Relaxed structures: LiOsBi2O6

In LiOsBi2O6, every Bi atom was replaced by P, As or Sb. Each began in the structure of LiOsBi2O6, and the atoms and the lattice relaxed within its symmetry.

LiOsSb2O6 (R3), held on the lattice of LiOsBi2O6, relaxed in PBEsol (VASP):
{"group": "R3", "cell": {"a": 5.612, "c": 13.822}, "sites": [["Li", "3a", 0, 0, 0.9918], ["O", "9b", 0.0083, 0.4026, 0.7851], ["O", "9b", 0.0317, 0.7442, 0.6118], ["Os", "3a", 0, 0, 0.5193], ["Sb", "3a", 0, 0, 0.2157], ["Sb", "3a", 0, 0, 0.7269]]}
